Relaxed structures: TaTiCN

Shear strain was applied to TaTiCN between [001] and [100]. The strain is the decrease of the right angle between them, in hundredths of a radian. Indices refer to the conventional cell of the ordered crystal (P4/mmm). Only the atoms relaxed in the strained cells.

TaTiCN (P4/mmm), relaxed in TPSS (VASP):
{"group": "P4/mmm", "cell": {"a": 3.086, "c": 4.382}, "sites": [["C", "1d", 0.5, 0.5, 0.5], ["N", "1a", 0, 0, 0], ["Ta", "1c", 0.5, 0.5, 0], ["Ti", "1b", 0, 0, 0.5]]}

TaTiCN (P4/mmm), +1.8% shear strain between [001] and [100], relaxed in r2SCAN (VASP):
{"group": "P2/m", "cell": {"a": 3.082, "b": 3.082, "c": 4.377, "beta": 91.03}, "sites": [["C", "1h", 0.5, 0.5, 0.5], ["N", "1a", 0, 0, 0], ["Ta", "1e", 0.5, 0.5, 0], ["Ti", "1c", 0, 0, 0.5]]}

TaTiCN (P4/mmm), +1.8% shear strain between [001] and [100], relaxed in PBE (GPAW):
{"group": "P2/m", "cell": {"a": 3.088, "b": 3.088, "c": 4.391, "beta": 91.03}, "sites": [["C", "1h", 0.5, 0.5, 0.5], ["N", "1a", 0, 0, 0], ["Ta", "1e", 0.5, 0.5, 0], ["Ti", "1c", 0, 0, 0.5]]}

TaTiCN (P4/mmm), +3.6% shear strain between [001] and [100], relaxed in r2SCAN (VASP):
{"group": "P2/m", "cell": {"a": 3.082, "b": 3.082, "c": 4.377, "beta": 92.06}, "sites": [["C", "1h", 0.5, 0.5, 0.5], ["N", "1a", 0, 0, 0], ["Ta", "1e", 0.5, 0.5, 0], ["Ti", "1c", 0, 0, 0.5]]}

TaTiCN (P4/mmm), +3.6% shear strain between [001] and [100], relaxed in PBE (GPAW):
{"group": "P2/m", "cell": {"a": 3.088, "b": 3.088, "c": 4.391, "beta": 92.06}, "sites": [["C", "1h", 0.5, 0.5, 0.5], ["N", "1a", 0, 0, 0], ["Ta", "1e", 0.5, 0.5, 0], ["Ti", "1c", 0, 0, 0.5]]}

TaTiCN (P4/mmm), +5.4% shear strain between [001] and [100], relaxed in r2SCAN (VASP):
{"group": "P2/m", "cell": {"a": 3.083, "b": 3.082, "c": 4.378, "beta": 93.09}, "sites": [["C", "1h", 0.5, 0.5, 0.5], ["N", "1a", 0, 0, 0], ["Ta", "1e", 0.5, 0.5, 0], ["Ti", "1c", 0, 0, 0.5]]}

TaTiCN (P4/mmm), +5.4% shear strain between [001] and [100], relaxed in PBE (GPAW):
{"group": "P2/m", "cell": {"a": 3.089, "b": 3.088, "c": 4.392, "beta": 93.09}, "sites": [["C", "1h", 0.5, 0.5, 0.5], ["N", "1a", 0, 0, 0], ["Ta", "1e", 0.5, 0.5, 0], ["Ti", "1c", 0, 0, 0.5]]}

TaTiCN (P4/mmm), +5.4% shear strain between [001] and [100], relaxed in PBEsol (Quantum ESPRESSO):
{"group": "P2/m", "cell": {"a": 3.059, "b": 3.058, "c": 4.349, "beta": 93.09}, "sites": [["C", "1h", 0.5, 0.5, 0.5], ["N", "1a", 0, 0, 0], ["Ta", "1e", 0.5, 0.5, 0], ["Ti", "1c", 0, 0, 0.5]]}

TaTiCN (P4/mmm), +5.4% shear strain between [001] and [100], relaxed in TPSS (VASP):
{"group": "P2/m", "cell": {"a": 3.087, "b": 3.086, "c": 4.384, "beta": 93.09}, "sites": [["C", "1h", 0.5, 0.5, 0.5], ["N", "1a", 0, 0, 0], ["Ta", "1e", 0.5, 0.5, 0], ["Ti", "1c", 0, 0, 0.5]]}
